Relaxed structures: NiBi

One point defect at a time was put into NiBi: Ni vacancy; Bi-on-Ni antisite; H interstitial. The perfect cell has 32 atoms. Its lattice was held, and the atoms relaxed.

A neutral Ni vacancy in NiBi (P63/mmc), 32-atom cell, relaxed in r2SCAN:
{"group": "P-3m1", "cell": {"a": 8.245, "c": 10.461}, "sites": [["Bi", "2d", "1/3", "2/3", 0.1254], ["Bi", "2d", "1/3", "2/3", 0.6286], ["Bi", "6i", 0.165, 0.3301, 0.8749], ["Bi", "6i", 0.1668, 0.3336, 0.3749], ["Ni", "1b", 0, 0, 0.5], ["Ni", "2c", 0, 0, 0.2512], ["Ni", "3e", 0, 0.5, 0], ["Ni", "3f", 0, 0.5, 0.5], ["Ni", "6i", 0.0034, 0.5017, 0.75]]}

A neutral Ni vacancy in NiBi (P63/mmc), 32-atom cell, relaxed in PBEsol:
{"group": "P-3m1", "cell": {"a": 8.224, "c": 10.31}, "sites": [["Bi", "2d", "1/3", "2/3", 0.125], ["Bi", "2d", "1/3", "2/3", 0.6287], ["Bi", "6i", 0.1643, 0.3285, 0.8755], ["Bi", "6i", 0.1669, 0.3338, 0.3749], ["Ni", "1b", 0, 0, 0.5], ["Ni", "2c", 0, 0, 0.2519], ["Ni", "3e", 0, 0.5, 0], ["Ni", "3f", 0, 0.5, 0.5], ["Ni", "6i", 0.0026, 0.5013, 0.7501]]}

A neutral Bi-on-Ni antisite in NiBi (P63/mmc), 32-atom cell, relaxed in r2SCAN:
{"group": "P-3m1", "cell": {"a": 8.245, "c": 10.461}, "sites": [["Bi", "1a", 0, 0, 0], ["Bi", "2d", "1/3", "2/3", 0.1281], ["Bi", "2d", "1/3", "2/3", 0.6127], ["Bi", "6i", 0.1654, 0.3308, 0.3751], ["Bi", "6i", 0.1841, 0.3682, 0.8625], ["Ni", "1b", 0, 0, 0.5], ["Ni", "2c", 0, 0, 0.254], ["Ni", "3e", 0, 0.5, 0], ["Ni", "3f", 0, 0.5, 0.5], ["Ni", "6i", 0.0052, 0.5026, 0.2569]]}

A neutral Bi-on-Ni antisite in NiBi (P63/mmc), 32-atom cell, relaxed in PBEsol:
{"group": "P-3m1", "cell": {"a": 8.224, "c": 10.31}, "sites": [["Bi", "1a", 0, 0, 0], ["Bi", "2d", "1/3", "2/3", 0.128], ["Bi", "2d", "1/3", "2/3", 0.6124], ["Bi", "6i", 0.1653, 0.3305, 0.3751], ["Bi", "6i", 0.1843, 0.3685, 0.8626], ["Ni", "1b", 0, 0, 0.5], ["Ni", "2c", 0, 0, 0.2538], ["Ni", "3e", 0, 0.5, 0], ["Ni", "3f", 0, 0.5, 0.5], ["Ni", "6i", 0.006, 0.503, 0.2567]]}

A neutral H interstitial in NiBi (P63/mmc), 32-atom cell, relaxed in r2SCAN:
{"group": "Amm2", "cell": {"a": 10.461, "b": 8.245, "c": 14.281}, "sites": [["Bi", "2a", 0, 0, 0.3369], ["Bi", "2a", 0, 0, 0.8354], ["Bi", "2b", 0.5, 0, 0.3366], ["Bi", "2b", 0.5, 0, 0.8368], ["Bi", "4c", 0.2495, 0, 0.6705], ["Bi", "4c", 0.2535, 0, 0.1703], ["Bi", "4d", 0, 0.2297, 0.0904], ["Bi", "4e", 0.5, 0.2486, 0.5865], ["Bi", "8f", 0.251, 0.25, 0.4194], ["H", "2a", 0, 0, 0.5596], ["Ni", "4c", 0.1278, 0, 0.5032], ["Ni", "4c", 0.1289, 0, 0.0002], ["Ni", "4c", 0.3748, 0, 0.5032], ["Ni", "4c", 0.3763, 0, 0.0034], ["Ni", "8f", 0.126, 0.249, 0.2538], ["Ni", "8f", 0.3757, 0.2486, 0.7533]]}

A neutral H interstitial in NiBi (P63/mmc), 32-atom cell, relaxed in PBEsol:
{"group": "Amm2", "cell": {"a": 10.31, "b": 8.224, "c": 14.244}, "sites": [["Bi", "2a", 0, 0, 0.3368], ["Bi", "2a", 0, 0, 0.8349], ["Bi", "2b", 0.5, 0, 0.3366], ["Bi", "2b", 0.5, 0, 0.8367], ["Bi", "4c", 0.2496, 0, 0.6704], ["Bi", "4c", 0.2537, 0, 0.17], ["Bi", "4d", 0, 0.2296, 0.0897], ["Bi", "4e", 0.5, 0.2487, 0.5863], ["Bi", "8f", 0.2507, 0.2495, 0.4193], ["H", "2a", 0, 0, 0.566], ["Ni", "4c", 0.1265, 0, 0.5038], ["Ni", "4c", 0.1288, 0, 0.9994], ["Ni", "4c", 0.3746, 0, 0.5031], ["Ni", "4c", 0.3761, 0, 0.0031], ["Ni", "8f", 0.1259, 0.2489, 0.2535], ["Ni", "8f", 0.3757, 0.2487, 0.7532]]}
